Relaxed structures: MgRh2Zn2

The outermost plane of Zn on both faces of a (100) film of MgRh2Zn2 was replaced by Al, Cd or In. The film has 20 atoms in its cell. They relaxed, at the in-plane lattice that an earlier step gave it.

A (100) film of MgRh2Zn2, about 14 Å thick (on the ordered crystal's own axes), relaxed in PBEsol:
20
Lattice="6.8875 0 0 0 3.0347 0 0 0 25.6343" pbc="T T F"
Zn 2.695 0 6.371
Rh 4.604 1.517 6.95
Mg 6.731 0 7.563
Rh 1.967 1.517 8.269
Zn 4.002 0 8.816
Rh 5.846 1.517 9.748
Zn 1.092 0 10.103
Mg 3.525 0 11.373
Zn 6.107 0 11.805
Rh 1.313 1.517 12.221
Rh 4.757 1.517 13.413
Zn 2.664 0 13.829
Mg 0.081 0 14.261
Zn 4.536 0 15.531
Rh 2.402 1.517 15.887
Zn 0.559 0 16.818
Rh 5.41 1.517 17.365
Mg 3.287 0 18.071
Rh 1.16 1.517 18.684
Zn 6.138 0 19.264

A (100) film of MgRh2Zn2, about 14 Å thick (on the ordered crystal's own axes), with Al for the outermost Zn, relaxed in PBEsol:
20
Lattice="6.8875 0 0 0 3.0347 0 0 0 25.8921" pbc="T T F"
Al 2.778 0 6.574
Rh 4.578 1.517 7.043
Mg 6.697 0 7.671
Rh 1.923 1.517 8.334
Zn 3.993 0 8.962
Rh 5.839 1.517 9.851
Zn 1.091 0 10.228
Mg 3.535 0 11.519
Zn 6.118 0 11.918
Rh 1.33 1.517 12.351
Rh 4.774 1.517 13.541
Zn 2.674 0 13.974
Mg 0.091 0 14.373
Zn 4.535 0 15.664
Rh 2.395 1.517 16.041
Zn 0.549 0 16.93
Rh 5.367 1.517 17.558
Mg 3.253 0 18.221
Rh 1.134 1.517 18.849
Al 6.222 0 19.318

A (100) film of MgRh2Zn2, about 14 Å thick (on the ordered crystal's own axes), with Cd for the outermost Zn, relaxed in PBEsol:
20
Lattice="6.8875 0 0 0 3.0347 0 0 0 25.8921" pbc="T T F"
Cd 2.598 0 6.174
Rh 4.633 1.517 7.107
Mg 6.721 0 7.726
Rh 1.975 1.517 8.389
Zn 3.979 0 8.941
Rh 5.825 1.517 9.897
Zn 1.109 0 10.225
Mg 3.558 0 11.498
Zn 6.142 0 11.942
Rh 1.342 1.517 12.352
Rh 4.786 1.517 13.541
Zn 2.699 0 13.95
Mg 0.114 0 14.394
Zn 4.553 0 15.667
Rh 2.381 1.517 15.995
Zn 0.535 0 16.951
Rh 5.418 1.517 17.504
Mg 3.278 0 18.166
Rh 1.189 1.517 18.785
Cd 6.042 0 19.718

A (100) film of MgRh2Zn2, about 14 Å thick (on the ordered crystal's own axes), with In for the outermost Zn, relaxed in PBEsol:
20
Lattice="6.8875 0 0 0 3.0347 0 0 0 25.8921" pbc="T T F"
In 2.68 0 6.219
Rh 4.655 1.517 7.091
Mg 6.719 0 7.72
Rh 1.958 1.517 8.376
Zn 3.979 0 8.951
Rh 5.812 1.517 9.874
Zn 1.089 0 10.228
Mg 3.539 0 11.505
Zn 6.123 0 11.93
Rh 1.327 1.517 12.356
Rh 4.771 1.517 13.536
Zn 2.679 0 13.962
Mg 0.095 0 14.387
Zn 4.533 0 15.664
Rh 2.369 1.517 16.018
Zn 0.535 0 16.941
Rh 5.402 1.517 17.516
Mg 3.275 0 18.172
Rh 1.211 1.517 18.801
In 6.124 0 19.673
